Relaxed structures: BaMg2Ga6

Films of BaMg2Ga6 with (100) faces were cut to different thicknesses. Each has the bulk's composition, and bare surfaces. Indices refer to the conventional cell of the ordered crystal (Immm). The in-plane lattice was held at the bulk's, and all atoms relaxed.

BaMg2Ga6 (Immm), relaxed in PBEsol:
{"group": "Immm", "cell": {"a": 4.298, "b": 7.475, "c": 12.055}, "sites": [["Ba", "2a", 0, 0, 0], ["Ga", "4h", 0, 0.1668, 0.5], ["Ga", "8l", 0, 0.2977, 0.306], ["Mg", "4j", 0, 0.5, 0.1214]]}

The (100) surface of BaMg2Ga6 (Immm), 4.3 Å film, relaxed in r2SCAN:
18
Lattice="7.6322 0 0 0 11.9749 0 0 0 15.1504" pbc="T T F"
Ba 3.816 5.987 5.906
Ga 2.527 0 6.237
Ga 5.106 0 6.237
Ga 1.302 2.081 6.923
Ga 6.33 2.081 6.923
Mg 0 4.444 6.892
Mg 0 7.531 6.892
Ga 1.302 9.894 6.923
Ga 6.33 9.894 6.923
Ga 2.514 3.906 8.228
Ga 5.118 3.906 8.228
Ga 2.514 8.069 8.228
Ga 5.118 8.069 8.228
Mg 3.816 1.544 8.259
Mg 3.816 10.431 8.259
Ga 1.289 5.987 8.914
Ga 6.343 5.987 8.914
Ba 0 0 9.244

The (100) surface of BaMg2Ga6 (Immm), 4.3 Å film, relaxed in PBEsol:
18
Lattice="7.4751 0 0 0 12.0553 0 0 0 15.1504" pbc="T T F"
Ba 3.738 6.028 5.968
Ga 2.471 0 6.25
Ga 5.004 0 6.25
Mg 0 4.497 6.797
Mg 0 7.559 6.797
Ga 1.28 2.104 6.918
Ga 6.195 2.104 6.918
Ga 1.28 9.951 6.918
Ga 6.195 9.951 6.918
Ga 2.458 3.924 8.232
Ga 5.017 3.924 8.232
Ga 2.458 8.132 8.232
Ga 5.017 8.132 8.232
Mg 3.738 1.531 8.354
Mg 3.738 10.524 8.354
Ga 1.267 6.028 8.9
Ga 6.208 6.028 8.9
Ba 0 0 9.182

The (100) surface of BaMg2Ga6 (Immm), 6.5 Å film, relaxed in r2SCAN:
27
Lattice="7.6322 0 0 0 11.9749 0 0 0 17.3009" pbc="T T F"
Ga 2.608 0 6.309
Ga 5.024 0 6.309
Ba 3.816 5.987 6.342
Ga 1.491 2.252 6.617
Ga 6.141 2.252 6.617
Mg 0 4.482 6.609
Mg 0 7.493 6.609
Ga 1.491 9.722 6.617
Ga 6.141 9.722 6.617
Ba 0 0 8.65
Mg 3.816 1.432 8.65
Ga 2.35 3.708 8.65
Ga 5.282 3.708 8.65
Ga 1.298 5.987 8.65
Ga 6.334 5.987 8.65
Ga 2.35 8.267 8.65
Ga 5.282 8.267 8.65
Mg 3.816 10.543 8.65
Ga 1.491 2.252 10.684
Ga 6.141 2.252 10.684
Mg 0 4.482 10.692
Mg 0 7.493 10.692
Ga 1.491 9.722 10.684
Ga 6.141 9.722 10.684
Ga 2.608 0 10.992
Ga 5.024 0 10.992
Ba 3.816 5.987 10.959

The (100) surface of BaMg2Ga6 (Immm), 6.5 Å film, relaxed in PBEsol:
27
Lattice="7.4751 0 0 0 12.0553 0 0 0 17.3009" pbc="T T F"
Ga 2.531 0 6.311
Ga 4.944 0 6.311
Ba 3.738 6.028 6.377
Mg 0 4.54 6.579
Mg 0 7.516 6.579
Ga 1.438 2.264 6.663
Ga 6.037 2.264 6.663
Ga 1.438 9.791 6.663
Ga 6.037 9.791 6.663
Ba 0 0 8.65
Mg 3.738 1.425 8.65
Ga 2.333 3.75 8.65
Ga 5.142 3.75 8.65
Ga 1.281 6.028 8.65
Ga 6.194 6.028 8.65
Ga 2.333 8.306 8.65
Ga 5.142 8.306 8.65
Mg 3.738 10.631 8.65
Ga 1.438 2.264 10.638
Ga 6.037 2.264 10.638
Ga 1.438 9.791 10.638
Ga 6.037 9.791 10.638
Mg 0 4.54 10.722
Mg 0 7.516 10.722
Ba 3.738 6.028 10.924
Ga 2.531 0 10.99
Ga 4.944 0 10.99

The (100) surface of BaMg2Ga6 (Immm), 8.6 Å film, relaxed in r2SCAN:
36
Lattice="7.6322 0 0 0 11.9749 0 0 0 19.4513" pbc="T T F"
Ga 2.581 0 6.328
Ga 5.051 0 6.328
Ba 3.816 5.987 6.318
Mg 0 4.496 6.48
Mg 0 7.479 6.48
Ga 1.335 2.165 6.571
Ga 6.297 2.165 6.571
Ga 1.335 9.81 6.571
Ga 6.297 9.81 6.571
Ga 2.178 3.632 8.548
Ga 5.454 3.632 8.548
Ga 2.178 8.343 8.548
Ga 5.454 8.343 8.548
Mg 3.816 1.469 8.634
Ga 1.252 5.987 8.598
Ga 6.381 5.987 8.598
Mg 3.816 10.506 8.634
Ba 0 0 8.816
Ba 3.816 5.987 10.636
Mg 0 4.519 10.818
Mg 0 7.456 10.818
Ga 2.564 0 10.853
Ga 5.068 0 10.853
Ga 1.638 2.356 10.903
Ga 5.994 2.356 10.903
Ga 1.638 9.619 10.903
Ga 5.994 9.619 10.903
Ga 2.481 3.822 12.881
Ga 5.151 3.822 12.881
Ga 2.481 8.153 12.881
Ga 5.151 8.153 12.881
Mg 3.816 1.492 12.971
Mg 3.816 10.483 12.971
Ba 0 0 13.133
Ga 1.235 5.987 13.124
Ga 6.397 5.987 13.124

The (100) surface of BaMg2Ga6 (Immm), 8.6 Å film, relaxed in PBEsol:
36
Lattice="7.4751 0 0 0 12.0553 0 0 0 19.4513" pbc="T T F"
Ga 2.506 0 6.347
Ga 4.969 0 6.347
Ba 3.738 6.028 6.36
Mg 0 4.543 6.464
Mg 0 7.512 6.464
Ga 1.326 2.202 6.619
Ga 6.149 2.202 6.619
Ga 1.326 9.854 6.619
Ga 6.149 9.854 6.619
Mg 3.738 1.451 8.64
Ga 2.197 3.68 8.577
Ga 5.278 3.68 8.577
Ga 1.244 6.028 8.605
Ga 6.231 6.028 8.605
Ga 2.197 8.375 8.577
Ga 5.278 8.375 8.577
Mg 3.738 10.604 8.64
Ba 0 0 8.786
Ba 3.738 6.028 10.666
Ga 2.494 0 10.846
Ga 4.982 0 10.846
Mg 0 4.577 10.811
Mg 0 7.479 10.811
Ga 1.54 2.348 10.875
Ga 5.935 2.348 10.875
Ga 1.54 9.708 10.875
Ga 5.935 9.708 10.875
Ga 2.412 3.826 12.832
Ga 5.063 3.826 12.832
Ga 2.412 8.229 12.832
Ga 5.063 8.229 12.832
Mg 3.738 1.484 12.987
Mg 3.738 10.571 12.987
Ba 0 0 13.091
Ga 1.231 6.028 13.104
Ga 6.244 6.028 13.104
